Relaxed structures: GaAlAs2

Hydrostatic pressure was applied to GaAlAs2. The atoms and the lattice relaxed at each pressure.

GaAlAs2 (P-4m2), relaxed in SCAN+rVV10 (VASP):
{"group": "P-4m2", "cell": {"a": 4.004, "c": 5.651}, "sites": [["Al", "1c", 0.5, 0.5, 0.5], ["As", "2g", 0, 0.5, 0.2509], ["Ga", "1a", 0, 0, 0]]}

GaAlAs2 (P-4m2), relaxed in HSE06 (VASP):
{"group": "P-4m2", "cell": {"a": 4.015, "c": 5.673}, "sites": [["Al", "1c", 0.5, 0.5, 0.5], ["As", "2g", 0, 0.5, 0.2509], ["Ga", "1a", 0, 0, 0]]}

GaAlAs2 (P-4m2), at 2 GPa, relaxed in r2SCAN (VASP):
{"group": "P-4m2", "cell": {"a": 3.98, "c": 5.617}, "sites": [["Al", "1c", 0.5, 0.5, 0.5], ["As", "2g", 0, 0.5, 0.2508], ["Ga", "1a", 0, 0, 0]]}

GaAlAs2 (P-4m2), at 2 GPa, relaxed in LDA (GPAW):
{"group": "P-4m2", "cell": {"a": 3.955, "c": 5.577}, "sites": [["Al", "1c", 0.5, 0.5, 0.5], ["As", "2g", 0, 0.5, 0.2511], ["Ga", "1a", 0, 0, 0]]}

GaAlAs2 (P-4m2), at 2 GPa, relaxed in SCAN+rVV10 (VASP):
{"group": "P-4m2", "cell": {"a": 3.969, "c": 5.601}, "sites": [["Al", "1c", 0.5, 0.5, 0.5], ["As", "2g", 0, 0.5, 0.2508], ["Ga", "1a", 0, 0, 0]]}

GaAlAs2 (P-4m2), at 2 GPa, relaxed in HSE06 (VASP):
{"group": "P-4m2", "cell": {"a": 3.982, "c": 5.625}, "sites": [["Al", "1c", 0.5, 0.5, 0.5], ["As", "2g", 0, 0.5, 0.2509], ["Ga", "1a", 0, 0, 0]]}

GaAlAs2 (P-4m2), at 4 GPa, relaxed in r2SCAN (VASP):
{"group": "P-4m2", "cell": {"a": 3.95, "c": 5.574}, "sites": [["Al", "1c", 0.5, 0.5, 0.5], ["As", "2g", 0, 0.5, 0.2508], ["Ga", "1a", 0, 0, 0]]}

GaAlAs2 (P-4m2), at 4 GPa, relaxed in PBEsol (VASP):
{"group": "P-4m2", "cell": {"a": 3.948, "c": 5.568}, "sites": [["Al", "1c", 0.5, 0.5, 0.5], ["As", "2g", 0, 0.5, 0.25], ["Ga", "1a", 0, 0, 0]]}

GaAlAs2 (P-4m2), at 4 GPa, relaxed in LDA (GPAW):
{"group": "P-4m2", "cell": {"a": 3.926, "c": 5.535}, "sites": [["Al", "1c", 0.5, 0.5, 0.5], ["As", "2g", 0, 0.5, 0.2511], ["Ga", "1a", 0, 0, 0]]}

GaAlAs2 (P-4m2), at 4 GPa, relaxed in SCAN+rVV10 (VASP):
{"group": "P-4m2", "cell": {"a": 3.94, "c": 5.566}, "sites": [["Al", "1c", 0.5, 0.5, 0.5], ["As", "2g", 0, 0.5, 0.2507], ["Ga", "1a", 0, 0, 0]]}

GaAlAs2 (P-4m2), at 4 GPa, relaxed in HSE06 (VASP):
{"group": "P-4m2", "cell": {"a": 3.951, "c": 5.58}, "sites": [["Al", "1c", 0.5, 0.5, 0.5], ["As", "2g", 0, 0.5, 0.2508], ["Ga", "1a", 0, 0, 0]]}

GaAlAs2 (P-4m2), at 8 GPa, relaxed in r2SCAN (VASP):
{"group": "P-4m2", "cell": {"a": 3.898, "c": 5.5}, "sites": [["Al", "1c", 0.5, 0.5, 0.5], ["As", "2g", 0, 0.5, 0.2507], ["Ga", "1a", 0, 0, 0]]}

GaAlAs2 (P-4m2), at 8 GPa, relaxed in PBEsol (VASP):
{"group": "P-4m2", "cell": {"a": 3.893, "c": 5.491}, "sites": [["Al", "1c", 0.5, 0.5, 0.5], ["As", "2g", 0, 0.5, 0.2499], ["Ga", "1a", 0, 0, 0]]}

GaAlAs2 (P-4m2), at 8 GPa, relaxed in LDA (GPAW):
{"group": "P-4m2", "cell": {"a": 3.875, "c": 5.461}, "sites": [["Al", "1c", 0.5, 0.5, 0.5], ["As", "2g", 0, 0.5, 0.2513], ["Ga", "1a", 0, 0, 0]]}

GaAlAs2 (P-4m2), at 8 GPa, relaxed in SCAN+rVV10 (VASP):
{"group": "P-4m2", "cell": {"a": 3.895, "c": 5.485}, "sites": [["Al", "1c", 0.5, 0.5, 0.5], ["As", "2g", 0, 0.5, 0.2507], ["Ga", "1a", 0, 0, 0]]}

GaAlAs2 (P-4m2), at 8 GPa, relaxed in HSE06 (VASP):
{"group": "P-4m2", "cell": {"a": 3.899, "c": 5.505}, "sites": [["Al", "1c", 0.5, 0.5, 0.5], ["As", "2g", 0, 0.5, 0.2508], ["Ga", "1a", 0, 0, 0]]}
